Relaxed structures: In2AlN3

The amount of Si in In2AlN3 was varied, by putting it in place of one Al atom (site 1 of 2) in cells of 36 and 24 atoms. In each cell the atoms and the lattice relaxed.

Si substituting for Al (site 1 of 2) in In2AlN3 (Cm), 16.7% Si, relaxed in r2SCAN (VASP):
36
Lattice="-6.1791 5.0543 0.0294 6.1791 5.0543 -0.0294 2.0737 0 -7.9212" pbc="T T T"
Si 5.35 3.37 -7.457
Al -0.82 5.057 -7.411
Al 5.359 6.737 -7.44
Al 2.564 1.659 -7.109
Al 2.564 5.08 -7.109
Al 2.543 8.424 -7.116
N 3.659 3.37 -6.716
N 3.53 6.748 -6.676
N -2.649 5.045 -6.646
N 0.64 8.424 -6.362
N 0.78 1.683 -6.316
N 0.78 5.056 -6.316
In 0.613 3.37 -4.963
In 6.785 5.067 -4.984
In 0.606 6.727 -4.954
In 3.91 3.37 -4.505
In -2.292 5.048 -4.474
In 3.887 6.746 -4.503
N -1.184 3.37 -3.8
N 4.984 5.061 -3.824
N -1.195 6.732 -3.794
N 2.086 3.37 -3.424
N -4.108 5.053 -3.373
N 2.071 6.74 -3.403
In 1.938 1.697 -2.128
In 1.938 5.042 -2.128
In 1.947 8.424 -2.114
In 5.21 5.046 -1.679
In -0.975 3.37 -1.648
In -0.969 6.747 -1.65
N 0.139 1.68 -1.006
N 0.139 5.059 -1.006
N 0.139 8.424 -1.008
N -2.801 3.37 -0.453
N 3.365 4.94 -0.43
N -2.814 6.853 -0.401

Si substituting for Al (site 1 of 2) in In2AlN3 (Cm), 16.7% Si, relaxed in PBEsol (VASP):
36
Lattice="-6.176 5.0511 0.0307 6.176 5.0511 -0.0307 2.0745 0 -7.8907" pbc="T T T"
Si 5.35 3.367 -7.429
Al -0.818 5.054 -7.383
Al 5.358 6.732 -7.414
Al 2.569 1.661 -7.076
Al 2.569 5.074 -7.076
Al 2.545 8.419 -7.082
N 3.66 3.367 -6.689
N -2.644 5.042 -6.617
N 3.532 6.744 -6.648
N 0.783 1.683 -6.286
N 0.783 5.052 -6.286
N 0.644 8.419 -6.332
In 6.781 5.064 -4.964
In 0.611 3.367 -4.942
In 0.605 6.722 -4.933
In 3.909 3.367 -4.485
In -2.29 5.045 -4.454
In 3.886 6.741 -4.485
N -1.184 3.367 -3.787
N 4.981 5.058 -3.811
N -1.195 6.728 -3.78
N 2.087 3.367 -3.412
N -4.104 5.05 -3.36
N 2.072 6.736 -3.391
In 1.936 1.695 -2.123
In 1.936 5.039 -2.123
In 1.944 8.419 -2.109
In 5.206 5.043 -1.673
In -0.975 3.367 -1.642
In -0.97 6.743 -1.642
N 0.137 1.68 -1.009
N 0.137 5.055 -1.009
N 0.137 8.419 -1.011
N -2.8 3.367 -0.457
N 3.364 4.939 -0.435
N -2.812 6.847 -0.405

Si substituting for Al (site 1 of 2) in In2AlN3 (Cm), 25% Si, relaxed in r2SCAN (VASP):
24
Lattice="-6.1641 -1.6849 0.0385 -0.0034 -6.7271 0.0003 -2.0814 -3.3649 7.9533" pbc="T T T"
Si -2.893 -5.046 0.503
Al -2.885 -1.684 0.537
Al -5.679 -6.744 0.829
Al -5.678 -3.35 0.851
N -4.593 -5.051 1.247
N -4.71 -8.404 1.275
N -1.408 -5.04 1.555
N -1.291 -1.694 1.616
In -1.473 -6.735 2.967
In -1.467 -3.362 2.99
In -4.371 -8.407 3.459
In -4.349 -5.051 3.474
N -3.262 -6.737 4.14
N -3.268 -3.36 4.142
N -6.183 -8.402 4.558
N -6.159 -5.058 4.583
In -6.295 -10.08 5.852
In -6.324 -6.744 5.868
In -3.063 -6.741 6.291
In -3.05 -3.351 6.292
N -1.928 -8.405 6.935
N -1.967 -5.051 6.951
N -4.882 -9.985 7.568
N -4.894 -6.837 7.566

Si substituting for Al (site 1 of 2) in In2AlN3 (Cm), 25% Si, relaxed in PBEsol (VASP):
24
Lattice="-6.162 -1.6843 0.0397 -0.0035 -6.7241 0.0004 -2.0825 -3.3637 7.9181" pbc="T T T"
Si -2.892 -5.044 0.501
Al -2.883 -1.683 0.532
Al -5.675 -6.74 0.835
Al -5.671 -3.35 0.856
N -4.59 -5.048 1.244
N -4.707 -8.401 1.272
N -1.406 -5.037 1.553
N -1.288 -1.694 1.614
In -1.476 -6.732 2.956
In -1.47 -3.36 2.98
In -4.37 -8.404 3.447
In -4.348 -5.049 3.462
N -3.263 -6.734 4.121
N -3.27 -3.359 4.125
N -6.181 -8.399 4.537
N -6.157 -5.057 4.563
In -6.297 -10.076 5.825
In -6.326 -6.742 5.841
In -3.066 -6.738 6.264
In -3.051 -3.349 6.267
N -1.931 -8.401 6.898
N -1.971 -5.049 6.914
N -4.881 -9.983 7.529
N -4.894 -6.833 7.527
